Crystal record: CrNi3Zn2 (P4/mmm)

CrNi3Zn2 was derived from MoNi3Zn2 (P4/mmm) by replacing Mo by Cr.

Method
Our DFT code relaxed the cell in r2SCAN, with our DFT code's soft PAW datasets, plane waves to 500 eV, Gaussian smearing of 0.1 eV. A copy was also relaxed with the hybrid HSE06 (our DFT code), PBEsol (our DFT code) and the machine-learned potential PET-OMat-S.

Computing times, on virtual CPUs of a shared AMD EPYC server
Method | k-points | One run
r2SCAN (our DFT code) | 15×15×4 | 47 s on 1 CPU
PBEsol (our DFT code) | 15×15×4 | 32 s on 1 CPU
r2SCAN+rVV10 (our DFT code) | 15×15×4 | 26 s on 1 CPU
mBEEF (VASP) | 15×15×4 | not given
HSE06 (our DFT code) | 12×12×3 | 31 s on 4 CPUs
PET-OMat-S | n/a | 1 s on 1 CPU
One run is the wall time to compute the 6-atom cell from scratch, at fixed geometry with those k-points, plus any analysis of its bands, orbitals and charges, which differs between methods.

The properties listed below are for a state with no moment on Cr or Ni. HSE06 tends to make a metal's bands too wide and its moments too large, so a GGA is often nearer to measurement. The density of states is a broadened average over interpolated bands, and can be 20% or more from the value at the Fermi level itself.

Structure
The crystal is tetragonal, P4/mmm (No. 123), with a = 2.548 Å, c = 10.434 Å. Its sites are Ni 1d (1/2, 1/2, 1/2), 2h (1/2, 1/2, 0.1616); Zn 2g (0, 0, 0.3332); Cr 1a (0, 0, 0).

Properties
Property | r2SCAN | HSE06 | PBEsol | PET-OMat-S
Formation energy (eV/atom) | −0.073 | 0.138 | −0.157 | −0.132
Volume per atom (Å³) | 11.29 | 11.37 | 11.20 | 11.69
Bulk modulus (GPa) | n/a | 184 | 197 | 165
Density of states at E_F (states/eV per atom) | 0.66 | 0.47 | 0.68 | n/a
Shear modulus (GPa) | n/a | 78 | 91 | 75
Debye temperature from elasticity (K) | n/a | 444 | 476 | 435
Highest phonon at Γ (cm⁻¹) | 299 | 282 | 301 | 284

It has no band gap in r2SCAN, and the states at the Fermi level are mainly Ni d and Cr d. It has none in HSE06 either.

Stability
At 0 K, r2SCAN finds no imaginary vibration at the zone centre.